YSc2Al (P4mm)

The starting structure is a calculated one from the Alexandria database (agm003169424).

Method
Our DFT code relaxed the cell in r2SCAN, with our DFT code's soft PAW datasets, plane waves to 500 eV, Gaussian smearing of 0.1 eV. That geometry also served for the hybrid HSE06 (our DFT code). A copy was also relaxed with PBEsol (our DFT code) and the machine-learned potential PET-OMat-S.

Computing times, on virtual CPUs of a shared AMD EPYC server
Method | k-points | One run
r2SCAN (our DFT code) | 11×11×4 | 39 s on 1 CPU
r2SCAN (VASP) | 11×11×4 | not given
PBEsol (our DFT code) | 11×11×4 | 28 s on 1 CPU
r2SCAN (our DFT code, second run) | 11×11×4 | 42 s on 2 CPUs
HSE06 (our DFT code) | 10×10×4 | 56 s on 4 CPUs
HSEsol (our DFT code) | 10×10×4 | 61 s on 4 CPUs
PET-OMat-S | n/a | under 1 s on 1 CPU
One run is the wall time to compute the 4-atom cell from scratch, at fixed geometry with those k-points, plus any analysis of its bands, orbitals and charges, which differs between methods.

The Fermi velocity is from interpolated bands, which at times puts it 10 to 20% too low. HSE06 tends to make a metal's bands too wide and its moments too large, so a GGA is often nearer to measurement. The density of states is a broadened average over interpolated bands, and can be 20% or more from the value at the Fermi level itself.

Structure
data_YSc2Al
_symmetry_space_group_name_H-M 'P4mm'
_symmetry_Int_Tables_number 99
_cell_length_a 3.368
_cell_length_b 3.368
_cell_length_c 8.588
_cell_angle_alpha 90
_cell_angle_beta 90
_cell_angle_gamma 90
loop_
_atom_site_label
_atom_site_fract_x
_atom_site_fract_y
_atom_site_fract_z
Al1 0.5 0.5 0.2398
Sc1 0 0 0.445
Sc2 0.5 0.5 0.7054
Y1 0 0 0.0021

Properties
Property | r2SCAN | HSE06 | PBEsol | PET-OMat-S
Formation energy (eV/atom) | −0.212 | n/a | −0.198 | −0.196
Volume per atom (Å³) | 24.35 | n/a | 23.33 | 24.26
Bulk modulus (GPa) | n/a | n/a | 60 | 56
Density of states at E_F (states/eV per atom) | 1.14 | 0.95 | 1.15 | n/a
Shear modulus (GPa) | n/a | n/a | 32 | 30
Debye temperature from elasticity (K) | n/a | n/a | 341 | 333
Highest phonon at Γ (cm⁻¹) | n/a | n/a | 260 | 245
Mean Fermi velocity (10⁵ m/s) | 2.1 | 2.5 | 2.1 | n/a

It has no band gap in r2SCAN, and the states at the Fermi level are mainly Sc d and Y d. It has none in HSE06 or HSEsol either.

Stability
At 0 K, PBEsol finds no imaginary vibration at the zone centre.